Relaxed structures: CdGeAs2

Films of CdGeAs2 with (110) faces were cut to different thicknesses. Each has the bulk's composition, and bare surfaces. Indices refer to the conventional cell of the ordered crystal (I-42d). The in-plane lattice was held at the bulk's, and all atoms relaxed.

The (110) surface of CdGeAs2 (I-42d), 12.6 Å film, relaxed in PBEsol:
24
Lattice="7.0453 0 0 -2.0304 6.7464 0 0 0 23.72" pbc="T T F"
As 4.831 4.09 6.094
As 2.612 0.924 6.61
Ge 2.88 3.302 7.118
Cd -1.78 6.479 7.065
Cd 5.814 3.432 8.486
As 1.283 4.315 8.599
Ge 3.454 0.024 8.716
As 5.767 0.826 8.887
As 2.258 0.801 10.721
Cd 2.45 3.408 10.812
As 4.901 4.37 10.813
Ge 6.965 0.075 10.888
Ge 5.949 3.448 12.832
Cd 3.465 0.035 12.908
As 5.916 0.997 12.907
As 1.243 4.174 12.999
As 4.751 4.199 14.833
Ge 2.438 3.397 15.004
As 2.299 0.942 15.121
Cd 6.829 0.059 15.234
Ge 1.865 6.675 16.602
Cd -0.765 3.106 16.655
As 1.596 4.297 17.11
As 5.846 0.717 17.626

The (110) surface of CdGeAs2 (I-42d), 16.8 Å film, relaxed in PBEsol:
32
Lattice="7.0453 0 0 -2.0304 6.7464 0 0 0 27.923" pbc="T T F"
As 4.852 4.055 6.115
As 2.639 0.911 6.586
Cd -1.743 6.457 7.034
Ge 2.891 3.283 7.127
Cd 5.823 3.423 8.527
As 1.299 4.304 8.619
Ge 3.481 0.014 8.695
As 5.797 0.807 8.844
As 2.286 0.792 10.695
Ge 6.998 0.062 10.839
Cd 2.443 3.403 10.851
As 4.903 4.354 10.858
As 5.933 0.974 12.836
Cd 3.49 0.042 12.886
Ge 5.95 3.416 12.878
As 1.228 4.182 13.044
As 4.75 4.182 14.879
Cd 7.013 0.042 15.037
Ge 2.428 3.416 15.045
As 2.41 0.974 15.087
Ge 3.476 0.062 17.084
Cd 5.966 3.403 17.072
As 1.38 4.354 17.065
As 5.808 0.792 17.228
As 2.274 0.807 19.079
Ge 7.003 0.014 19.228
As 4.822 4.304 19.305
Cd 2.301 3.423 19.396
Ge -0.632 3.283 20.796
Cd 1.78 6.457 20.889
As 6.161 0.911 21.337
As 1.329 4.055 21.808
